Relaxed structures: AuGa

Films of AuGa with (001) faces were cut to different thicknesses. Each has the bulk's composition, and bare surfaces. The in-plane lattice was held at the bulk's, and all atoms relaxed.

The (001) surface of AuGa (Pnma), 6.5 Å film, relaxed in PBE (GPAW):
8
Lattice="6.1801 0 0 0 3.7153 0 0 0 18.4608" pbc="T T F"
Ga 4.635 0.929 6.656
Au 0.088 2.786 7.541
Au 3.002 2.786 7.542
Ga 1.545 0.929 8.74
Ga 4.635 2.786 9.72
Au 3.178 0.929 10.919
Au 6.092 0.929 10.919
Ga 1.545 2.786 11.804

The (001) surface of AuGa (Pnma), 9.7 Å film, relaxed in PBE (GPAW):
12
Lattice="6.1801 0 0 0 3.7153 0 0 0 21.6878" pbc="T T F"
Ga 4.554 0.929 6.534
Au 0.011 2.786 7.394
Au 2.92 2.786 7.402
Ga 1.462 0.929 8.631
Ga 4.561 2.786 9.603
Au 3.012 0.929 10.841
Au 6.103 0.929 10.847
Ga 1.471 2.786 12.085
Ga 4.552 0.929 13.057
Au 3.101 2.786 14.294
Au 6.01 2.786 14.285
Ga 1.464 0.929 15.154

The (001) surface of AuGa (Pnma), 12.9 Å film, relaxed in PBE (GPAW):
16
Lattice="6.1801 0 0 0 3.7153 0 0 0 24.9148" pbc="T T F"
Ga 4.503 0.929 6.608
Au 0.087 2.786 7.228
Au 3.011 2.786 7.735
Ga 1.291 0.929 8.625
Ga 4.906 2.786 9.642
Au 3.139 0.929 10.553
Au 0.056 0.929 11.04
Ga 1.836 2.786 11.968
Ga 4.344 0.929 12.947
Au 6.124 2.786 13.875
Au 3.041 2.786 14.362
Ga 1.274 0.929 15.273
Ga 4.889 2.786 16.29
Au 3.17 0.929 17.18
Au 6.093 0.929 17.687
Ga 1.678 2.786 18.307
